Relaxed structures: Ta2V2CN3

One point defect at a time was put into Ta2V2CN3: C-on-N antisite (site 1 of 3); C interstitial; H interstitial. The perfect cell has 32 atoms. Its lattice was held, and the atoms relaxed.

Ta2V2CN3 (P3m1), relaxed in r2SCAN+D3(BJ):
{"group": "P3m1", "cell": {"a": 3.13, "c": 11.235}, "sites": [["C", "1c", "2/3", "1/3", 0.1755], ["N", "1a", 0, 0, 0.4421], ["N", "1a", 0, 0, 0.945], ["N", "1c", "2/3", "1/3", 0.6675], ["Ta", "1a", 0, 0, 0.2611], ["Ta", "1a", 0, 0, 0.7688], ["V", "1c", "2/3", "1/3", 0.0044], ["V", "1c", "2/3", "1/3", 0.5055]]}

A neutral C-on-N antisite (site 1 of 3) in Ta2V2CN3 (P3m1), 32-atom cell, relaxed in r2SCAN:
{"group": "P3m1", "cell": {"a": 6.284, "c": 11.267}, "sites": [["C", "1a", 0, 0, 0.4373], ["C", "1b", "1/3", "2/3", 0.1862], ["C", "3d", 0.3398, 0.1699, 0.1721], ["N", "1a", 0, 0, 0.9462], ["N", "1b", "1/3", "2/3", 0.6757], ["N", "3d", 0.0029, 0.5015, 0.4438], ["N", "3d", 0.0176, 0.5088, 0.9451], ["N", "3d", 0.3324, 0.1662, 0.6672], ["Ta", "1a", 0, 0, 0.2503], ["Ta", "1a", 0, 0, 0.769], ["Ta", "3d", 0.5029, 0.0058, 0.2632], ["Ta", "3d", 0.5046, 0.0093, 0.769], ["V", "1b", "1/3", "2/3", 0.0183], ["V", "1b", "1/3", "2/3", 0.5128], ["V", "3d", 0.3328, 0.1664, 0.5042], ["V", "3d", 0.3357, 0.1679, 0.9967]]}

A neutral C-on-N antisite (site 1 of 3) in Ta2V2CN3 (P3m1), 32-atom cell, relaxed in PBEsol:
{"group": "P3m1", "cell": {"a": 6.225, "c": 11.285}, "sites": [["C", "1b", "1/3", "2/3", 0.4396], ["C", "1c", "2/3", "1/3", 0.1786], ["C", "3d", 0.164, 0.328, 0.1725], ["N", "1b", "1/3", "2/3", 0.9428], ["N", "1c", "2/3", "1/3", 0.6708], ["N", "3d", 0.1668, 0.3336, 0.6688], ["N", "3d", 0.335, 0.1675, 0.4429], ["N", "3d", 0.3397, 0.1699, 0.9431], ["Ta", "1b", "1/3", "2/3", 0.2551], ["Ta", "1b", "1/3", "2/3", 0.7677], ["Ta", "3d", 0.3302, 0.1651, 0.7684], ["Ta", "3d", 0.331, 0.1655, 0.2636], ["V", "1c", "2/3", "1/3", 0.0114], ["V", "1c", "2/3", "1/3", 0.509], ["V", "3d", 0.1658, 0.3316, 0.5061], ["V", "3d", 0.1663, 0.3326, 0.0031]]}

A neutral C interstitial in Ta2V2CN3 (P3m1), 32-atom cell, relaxed in r2SCAN:
33
Lattice="6.2843 0 0 -3.1421 5.4423 0 0 0 11.2674" pbc="T T T"
V 0.21 1.929 0.067
V -0.624 5.001 0.8
C 1.14 4.473 1.595
C 3.002 1.436 1.786
Ta 2.943 3.519 1.863
C -0.092 1.654 2.015
C -1.568 4.416 2.453
Ta 4.636 0.704 2.906
Ta 1.487 0.869 3.121
Ta 0.107 3.437 3.126
N 2.261 3.976 3.899
N 4.56 0.97 4.949
C 3.009 3.636 5.025
N 1.554 0.845 5.171
N -0.199 3.594 5.197
V -0.098 1.755 5.677
V 1.383 4.603 5.661
V 3.096 1.81 5.831
V -1.663 4.53 5.952
N 0.145 1.835 7.538
N 1.657 4.544 7.539
N 3.237 1.85 7.627
N -1.498 4.565 7.845
Ta 4.861 0.925 8.616
Ta 0.179 3.61 8.683
Ta 1.674 1.017 8.764
Ta 3.165 3.617 8.814
N 1.665 0.814 10.748
N 5.007 1.018 10.65
N -0.074 3.711 10.659
V 1.645 4.61 10.897
V 3.323 1.772 10.987
N 3.287 3.661 10.966

A neutral C interstitial in Ta2V2CN3 (P3m1), 32-atom cell, relaxed in PBEsol:
33
Lattice="6.2254 0 0 -3.1127 5.3914 0 0 0 11.285" pbc="T T T"
V 0.263 1.943 0.105
V -0.682 4.92 0.801
C 1.086 4.395 1.569
C 2.951 1.377 1.742
Ta 2.892 3.46 1.862
C -0.116 1.618 2.009
C -1.583 4.361 2.469
Ta 4.577 0.666 2.925
Ta 1.468 0.857 3.136
Ta 0.084 3.385 3.138
N 2.186 3.958 3.885
N 4.475 0.953 4.948
C 2.939 3.588 4.992
N 1.517 0.843 5.175
N -0.217 3.557 5.197
V -0.126 1.731 5.696
V 1.352 4.562 5.723
V 3.046 1.801 5.856
V -1.673 4.493 5.958
N 0.181 1.826 7.545
N 1.706 4.512 7.568
N 3.248 1.867 7.659
N -1.454 4.538 7.838
Ta 4.848 0.939 8.633
Ta 0.201 3.591 8.683
Ta 1.694 1.016 8.763
Ta 3.19 3.604 8.853
N -0.074 3.705 10.647
N 1.672 0.789 10.74
N 5.004 1.02 10.667
V 1.644 4.572 10.927
V 3.313 1.759 11.015
N 3.304 3.649 11.009

A neutral H interstitial in Ta2V2CN3 (P3m1), 32-atom cell, relaxed in r2SCAN:
{"group": "P3m1", "cell": {"a": 6.284, "c": 11.267}, "sites": [["C", "1b", "1/3", "2/3", 0.1644], ["C", "3d", 0.3273, 0.1636, 0.1769], ["H", "1c", "2/3", "1/3", 0.3083], ["N", "1a", 0, 0, 0.4458], ["N", "1a", 0, 0, 0.9494], ["N", "1b", "1/3", "2/3", 0.6653], ["N", "3d", 0.3315, 0.1658, 0.6707], ["N", "3d", 0.5009, 0.0018, 0.4456], ["N", "3d", 0.503, 0.006, 0.9439], ["Ta", "1a", 0, 0, 0.2654], ["Ta", "1a", 0, 0, 0.7731], ["Ta", "3d", 0.0042, 0.5021, 0.7683], ["Ta", "3d", 0.0057, 0.5028, 0.2633], ["V", "1b", "1/3", "2/3", 0.5007], ["V", "1b", "1/3", "2/3", 0.9968], ["V", "3d", 0.334, 0.167, 0.5097], ["V", "3d", 0.3368, 0.1684, 0.0093]]}

A neutral H interstitial in Ta2V2CN3 (P3m1), 32-atom cell, relaxed in PBEsol:
{"group": "P3m1", "cell": {"a": 6.225, "c": 11.285}, "sites": [["C", "1b", "1/3", "2/3", 0.1639], ["C", "3d", 0.3278, 0.1639, 0.1758], ["H", "1c", "2/3", "1/3", 0.3124], ["N", "1a", 0, 0, 0.4454], ["N", "1a", 0, 0, 0.948], ["N", "1b", "1/3", "2/3", 0.6665], ["N", "3d", 0.3311, 0.1656, 0.6711], ["N", "3d", 0.5008, 0.0015, 0.4448], ["N", "3d", 0.503, 0.0061, 0.9424], ["Ta", "1a", 0, 0, 0.2663], ["Ta", "1a", 0, 0, 0.7728], ["Ta", "3d", 0.0032, 0.5016, 0.7677], ["Ta", "3d", 0.0056, 0.5028, 0.264], ["V", "1b", "1/3", "2/3", 0.5028], ["V", "1b", "1/3", "2/3", 0.998], ["V", "3d", 0.3338, 0.1669, 0.5101], ["V", "3d", 0.3365, 0.1682, 0.0095]]}

A neutral H interstitial in Ta2V2CN3 (P3m1), 32-atom cell, relaxed in r2SCAN+D3(BJ):
{"group": "P3m1", "cell": {"a": 6.259, "c": 11.235}, "sites": [["C", "1b", "1/3", "2/3", 0.164], ["C", "3d", 0.3269, 0.1635, 0.1768], ["H", "1c", "2/3", "1/3", 0.3086], ["N", "1a", 0, 0, 0.4461], ["N", "1a", 0, 0, 0.9499], ["N", "1b", "1/3", "2/3", 0.6651], ["N", "3d", 0.3307, 0.1654, 0.6706], ["N", "3d", 0.501, 0.002, 0.4455], ["N", "3d", 0.503, 0.0061, 0.944], ["Ta", "1a", 0, 0, 0.2658], ["Ta", "1a", 0, 0, 0.7738], ["Ta", "3d", 0.0039, 0.502, 0.7682], ["Ta", "3d", 0.006, 0.503, 0.2632], ["V", "1b", "1/3", "2/3", 0.5003], ["V", "1b", "1/3", "2/3", 0.9964], ["V", "3d", 0.3343, 0.1671, 0.5097], ["V", "3d", 0.3371, 0.1686, 0.0094]]}
